Relaxed structures: SnGeTe2

Films of SnGeTe2 with (100) faces were cut to different thicknesses. Each has the bulk's composition, and bare surfaces. Indices refer to the conventional cell of the ordered crystal (Fdd2). On the cubic axes of the simpler crystal in which Ge and Sn aren't told apart, (100) is of the type {110}. The in-plane lattice was held at the bulk's, and all atoms relaxed.

SnGeTe2 (Fdd2), relaxed in r2SCAN:
{"group": "Fdd2", "cell": {"a": 8.662, "b": 12.381, "c": 9.158}, "sites": [["Ge", "8a", 0, 0, 0.2353], ["Sn", "8a", 0, 0, 0.7582], ["Te", "16b", 0.0072, 0.2434, 0.2848]]}

SnGeTe2 (Fdd2), relaxed in PBEsol:
{"group": "Fdd2", "cell": {"a": 8.636, "b": 12.196, "c": 8.787}, "sites": [["Ge", "8a", 0, 0, 0.2443], ["Sn", "8a", 0, 0, 0.7621], ["Te", "16b", 0.0055, 0.2428, 0.2783]]}

The (100) surface of SnGeTe2 (Fdd2), 6.5 Å film, relaxed in r2SCAN:
12
Lattice="7.6994 0.0969 0 -2.3472 7.3335 0 0 0 17.414" pbc="T T F"
Sn 4.347 1.326 6.64
Te 2.076 2.993 6.639
Te 4.805 6.483 6.619
Ge -0.821 4.884 6.867
Te 0.887 6.505 8.627
Sn 0.672 1.043 8.707
Ge 3.246 4.618 8.707
Te 5.784 2.978 8.787
Ge 4.787 0.844 10.547
Te 2.076 2.994 10.775
Sn -0.225 4.619 10.774
Te 4.521 6.687 10.795

The (100) surface of SnGeTe2 (Fdd2), 6.5 Å film, relaxed in PBEsol:
12
Lattice="7.5157 0.0006 0 -2.3803 7.1288 0 0 0 17.414" pbc="T T F"
Sn 4.496 1.526 6.65
Te 1.962 2.825 6.653
Te 4.587 6.123 6.661
Ge -0.96 4.381 6.872
Te 0.826 6.3 8.293
Sn 0.646 1.007 8.707
Ge 3.189 4.537 8.707
Te 5.61 2.854 9.121
Ge 4.356 0.552 10.542
Te 1.954 2.831 10.761
Sn -0.081 4.823 10.764
Te 4.251 6.366 10.753

The (100) surface of SnGeTe2 (Fdd2), 10.8 Å film, relaxed in r2SCAN:
20
Lattice="7.6994 0.0969 0 -2.3472 7.3335 0 0 0 21.7314" pbc="T T F"
Sn 4.248 1.328 6.642
Te 2.008 3.051 6.61
Te 4.681 6.432 6.615
Ge -0.851 4.858 6.89
Sn 0.708 1.239 8.603
Te 5.795 3.06 8.641
Ge 3.39 4.936 8.566
Te 0.898 6.604 8.666
Te 4.549 6.573 10.817
Ge 4.29 0.771 10.866
Te 2.012 2.758 10.915
Sn -0.564 4.624 10.866
Te 5.984 2.924 13.09
Sn 3.522 4.855 13.129
Te 0.851 6.638 13.065
Ge 0.827 1.139 13.166
Ge -0.251 4.426 14.841
Sn 4.831 0.907 15.09
Te 1.837 2.839 15.117
Te 4.828 6.662 15.121

The (100) surface of SnGeTe2 (Fdd2), 10.8 Å film, relaxed in PBEsol:
20
Lattice="7.5157 0.0006 0 -2.3803 7.1288 0 0 0 21.7314" pbc="T T F"
Sn 4.194 1.21 6.615
Te 1.896 2.978 6.617
Te 4.493 6.19 6.653
Ge -0.809 4.702 6.968
Sn 0.605 1.069 8.611
Ge 3.148 4.582 8.618
Te 5.55 2.817 8.737
Te 0.793 6.386 8.682
Ge 4.36 0.946 10.866
Te 2.005 2.733 10.864
Sn -0.529 4.592 10.866
Te 4.421 6.407 10.867
Te 5.757 2.667 12.994
Te 0.754 6.414 13.049
Ge 0.677 0.947 13.114
Sn 3.286 4.552 13.121
Ge -0.336 4.362 14.764
Sn 4.663 0.872 15.117
Te 1.777 2.733 15.079
Te 4.688 6.381 15.114

The (100) surface of SnGeTe2 (Fdd2), 15.1 Å film, relaxed in r2SCAN:
28
Lattice="7.6994 0.0969 0 -2.3472 7.3335 0 0 0 26.0489" pbc="T T F"
Sn 4.236 1.39 6.642
Te 1.987 3.153 6.606
Te 4.626 6.504 6.578
Ge -0.884 4.916 6.867
Ge 3.267 4.988 8.442
Sn 0.597 1.28 8.539
Te 5.763 3.115 8.607
Te 0.829 6.648 8.615
Ge 4.056 0.912 10.919
Te 1.974 2.707 10.931
Sn -0.741 4.808 10.936
Te 4.637 6.67 10.87
Ge 0.732 1.127 13.024
Sn 3.445 4.894 13.024
Te 0.777 6.635 12.995
Te 5.941 2.915 13.054
Sn 4.689 0.896 15.113
Te 1.837 2.806 15.118
Ge -0.526 4.212 15.13
Te 4.752 6.587 15.179
Te 5.938 2.968 17.434
Te 1.023 6.529 17.441
Sn 0.92 1.048 17.509
Ge 3.591 4.755 17.607
Ge 4.837 0.795 19.182
Te 2.255 2.959 19.443
Sn -0.129 4.534 19.407
Te 4.598 6.524 19.47

The (100) surface of SnGeTe2 (Fdd2), 15.1 Å film, relaxed in PBEsol:
28
Lattice="7.5157 0.0006 0 -2.3803 7.1288 0 0 0 26.0489" pbc="T T F"
Sn 4.17 1.233 6.64
Te 1.872 3.029 6.588
Te 4.455 6.233 6.628
Ge -0.829 4.724 6.975
Sn 0.553 1.116 8.549
Ge 3.105 4.643 8.528
Te 5.533 2.863 8.72
Te 0.756 6.424 8.693
Te 1.953 2.704 10.897
Sn -0.696 4.686 10.925
Te 4.446 6.471 10.901
Ge 4.133 0.994 10.991
Ge 0.629 0.983 13.024
Te 5.756 2.741 13.02
Sn 3.223 4.584 13.024
Te 0.672 6.403 13.029
Sn 4.561 0.899 15.124
Ge -0.471 4.31 15.058
Te 4.626 6.341 15.148
Te 1.842 2.784 15.152
Te 0.859 6.23 17.329
Te 5.75 2.827 17.356
Sn 0.779 0.953 17.5
Ge 3.316 4.491 17.521
Ge 4.639 0.785 19.074
Sn -0.255 4.42 19.409
Te 4.397 6.275 19.421
Te 2.176 2.81 19.461

The (100) surface of SnGeTe2 (Fdd2), 19.4 Å film, relaxed in r2SCAN:
36
Lattice="7.6994 0.0969 0 -2.3472 7.3335 0 0 0 30.3664" pbc="T T F"
Te 2.002 3.198 6.525
Sn 4.275 1.446 6.648
Te 4.651 6.571 6.611
Ge -0.84 5.005 6.892
Ge 3.15 4.861 8.395
Sn 0.524 1.203 8.525
Te 5.79 3.183 8.61
Te 0.858 6.719 8.618
Te 2.047 2.858 10.846
Ge 4.081 1.017 10.927
Te 4.709 6.804 10.904
Sn -0.721 4.807 10.982
Ge 0.469 0.871 12.96
Sn 3.208 4.675 12.986
Te 0.797 6.696 12.956
Te 5.933 2.966 13.067
Te 4.81 6.65 15.101
Sn 4.461 1.009 15.183
Ge -0.731 4.393 15.183
Te 2.002 3.03 15.266
Te 5.851 3.025 17.299
Sn 0.637 0.884 17.381
Ge 3.248 4.512 17.407
Te 0.97 6.571 17.41
Ge 4.59 0.651 19.439
Sn -0.341 4.533 19.385
Te 2.181 2.983 19.462
Te 4.633 6.638 19.52
Te 0.973 6.637 21.748
Te 6.103 2.957 21.757
Sn 3.546 4.67 21.841
Ge 0.831 0.889 21.971
Ge -0.116 4.483 23.474
Sn 4.935 0.971 23.718
Te 1.977 2.854 23.755
Te 4.97 6.704 23.841

The (100) surface of SnGeTe2 (Fdd2), 19.4 Å film, relaxed in PBEsol:
36
Lattice="7.5157 0.0006 0 -2.3803 7.1288 0 0 0 30.3664" pbc="T T F"
Te 1.88 3.045 6.572
Te 4.456 6.255 6.609
Sn 4.181 1.24 6.663
Ge -0.817 4.74 6.977
Sn 0.54 1.132 8.527
Ge 3.09 4.668 8.489
Te 5.543 2.897 8.725
Te 0.749 6.439 8.704
Te 1.916 2.723 10.899
Te 4.435 6.515 10.9
Ge 4.101 1.011 11.04
Sn -0.73 4.696 10.967
Ge 0.556 1.015 12.938
Te 5.725 2.771 13.043
Sn 3.147 4.611 12.989
Te 0.648 6.437 13.027
Sn 4.383 0.977 15.183
Te 1.865 2.862 15.205
Ge -0.693 4.364 15.183
Te 4.587 6.315 15.161
Te 5.658 2.819 17.324
Te 0.848 6.293 17.34
Sn 0.706 0.956 17.378
Ge 3.25 4.488 17.428
Ge 4.504 0.721 19.326
Sn -0.366 4.434 19.399
Te 2.102 2.78 19.467
Te 4.44 6.32 19.468
Te 5.836 2.686 21.642
Te 0.818 6.389 21.663
Sn 3.367 4.511 21.84
Ge 0.777 0.92 21.878
Ge -0.297 4.366 23.389
Sn 4.696 0.869 23.703
Te 1.85 2.718 23.758
Te 4.757 6.388 23.795
